Relaxed structures: Cu2PdSiTe4

One point defect at a time was put into Cu2PdSiTe4: Si vacancy; Cu-on-Si antisite. The perfect cell has 32 atoms. Its lattice was held, and the atoms relaxed.

Cu2PdSiTe4 (I-42m), relaxed in r2SCAN (VASP):
{"group": "I-42m", "cell": {"a": 6.035, "c": 11.474}, "sites": [["Cu", "4d", 0, 0.5, 0.25], ["Pd", "2a", 0, 0, 0], ["Si", "2b", 0, 0, 0.5], ["Te", "8i", 0.2447, 0.2447, 0.372]]}

Cu2PdSiTe4 (I-42m), relaxed in PBEsol (VASP):
{"group": "I-42m", "cell": {"a": 5.959, "c": 11.5}, "sites": [["Cu", "4d", 0, 0.5, 0.25], ["Pd", "2a", 0, 0, 0], ["Si", "2b", 0, 0, 0.5], ["Te", "8i", 0.2475, 0.2475, 0.3709]]}

A neutral Si vacancy in Cu2PdSiTe4 (I-42m), 32-atom cell, relaxed in r2SCAN (VASP):
{"group": "I-4m2", "cell": {"a": 8.534, "c": 22.947}, "sites": [["Cu", "16j", 0.2438, 0.2516, 0.8765], ["Pd", "4e", 0, 0, 0.2502], ["Pd", "4f", 0, 0.5, 0.5055], ["Si", "2b", 0, 0, 0.5], ["Si", "2c", 0, 0.5, 0.25], ["Si", "2d", 0, 0.5, 0.75], ["Te", "8i", 0, 0.2366, 0.939], ["Te", "8i", 0, 0.2477, 0.437], ["Te", "8i", 0, 0.2549, 0.185], ["Te", "8i", 0, 0.255, 0.6856]]}

A neutral Si vacancy in Cu2PdSiTe4 (I-42m), 32-atom cell, relaxed in PBEsol (VASP):
{"group": "I-4m2", "cell": {"a": 8.427, "c": 23.0}, "sites": [["Cu", "16j", 0.2414, 0.2502, 0.8789], ["Pd", "4e", 0, 0, 0.2519], ["Pd", "4f", 0, 0.5, 0.5095], ["Si", "2b", 0, 0, 0.5], ["Si", "2c", 0, 0.5, 0.25], ["Si", "2d", 0, 0.5, 0.75], ["Te", "8i", 0, 0.217, 0.9437], ["Te", "8i", 0, 0.25, 0.1845], ["Te", "8i", 0, 0.2538, 0.6829], ["Te", "8i", 0, 0.2543, 0.4383]]}

A neutral Cu-on-Si antisite in Cu2PdSiTe4 (I-42m), 32-atom cell, relaxed in r2SCAN (VASP):
{"group": "I-4m2", "cell": {"a": 8.534, "c": 22.947}, "sites": [["Cu", "2a", 0, 0, 0], ["Cu", "16j", 0.2465, 0.2522, 0.6249], ["Pd", "4e", 0, 0, 0.2478], ["Pd", "4f", 0, 0.5, 0.5027], ["Si", "2b", 0, 0, 0.5], ["Si", "2c", 0, 0.5, 0.25], ["Si", "2d", 0, 0.5, 0.75], ["Te", "8i", 0, 0.2427, 0.9359], ["Te", "8i", 0, 0.2461, 0.4365], ["Te", "8i", 0, 0.2531, 0.687], ["Te", "8i", 0, 0.2568, 0.1846]]}

A neutral Cu-on-Si antisite in Cu2PdSiTe4 (I-42m), 32-atom cell, relaxed in PBEsol (VASP):
{"group": "I-4m2", "cell": {"a": 8.427, "c": 23.0}, "sites": [["Cu", "2a", 0, 0, 0], ["Cu", "16j", 0.2469, 0.2518, 0.6246], ["Pd", "4e", 0, 0, 0.248], ["Pd", "4f", 0, 0.5, 0.5027], ["Si", "2b", 0, 0, 0.5], ["Si", "2c", 0, 0.5, 0.25], ["Si", "2d", 0, 0.5, 0.75], ["Te", "8i", 0, 0.243, 0.936], ["Te", "8i", 0, 0.2491, 0.4362], ["Te", "8i", 0, 0.2505, 0.6862], ["Te", "8i", 0, 0.2538, 0.184]]}
